Crystal record: Y2MnNiPb2 (P-4m2)

This crystal was derived from La2MnCoPb2 (P-4m2; itself made from LaFeSi by substitution) by replacing La by Y, then replacing Co by Ni.

Structure relaxed by PBEsol in the program VASP. Also run on that structure: r2SCAN (our DFT code). Relaxed separately: the machine-learned potential PET-OMat-S and RPBE (our DFT code).

Computing times, on virtual CPUs of a shared Intel Xeon (Granite Rapids) server
Method | k-points | One run
PBEsol (VASP) | 8×8×5 | not given
RPBE (our DFT code) | 8×8×5 | 2.1 min on 1 CPU
r2SCAN (our DFT code) | 8×8×5 | 2.4 min on 2 CPUs
PET-OMat-S | n/a | under 1 s on 1 CPU
One run is the wall time to compute the 6-atom cell from scratch, at fixed geometry with those k-points, plus any analysis of its bands, orbitals and charges, which differs between methods.

A machine-learned potential finds that this structure, once disturbed, distorts and gains at least 8 meV per atom. The density of states is a broadened average over interpolated bands, and can be 20% or more from the value at the Fermi level itself. The formation energy's elemental references include antiferromagnetic fcc Mn. The spins were started parallel, and another order may lie lower.

data_Y2MnNiPb2
_symmetry_space_group_name_H-M 'P-4m2'
_symmetry_Int_Tables_number 115
_cell_length_a 4.405
_cell_length_b 4.405
_cell_length_c 6.898
_cell_angle_alpha 90
_cell_angle_beta 90
_cell_angle_gamma 90
loop_
_atom_site_label
_atom_site_fract_x
_atom_site_fract_y
_atom_site_fract_z
Mn1 0.5 0.5 0
Ni1 0 0 0
Y1 0 0.5 0.2959
Pb1 0.5 0 0.239

At 0 K, PET-OMat-S finds no imaginary vibration in a supercell of 24 atoms.

Property | PBEsol | PET-OMat-S | r2SCAN | RPBE
Formation energy (eV/atom) | −0.286 | −0.290 | n/a | −0.272
Spin moment per atom (μB) | 0.72 | n/a | 0.80 | 0.78
Volume per atom (Å³) | 22.31 | 23.42 | n/a | 24.24
Bulk modulus (GPa) | n/a | 69 | n/a | n/a
Density of states at E_F (states/eV per atom) | 0.79 | n/a | 0.26 | 0.51

It has no band gap in PBEsol, and the states at the Fermi level are mainly Mn d and Y d.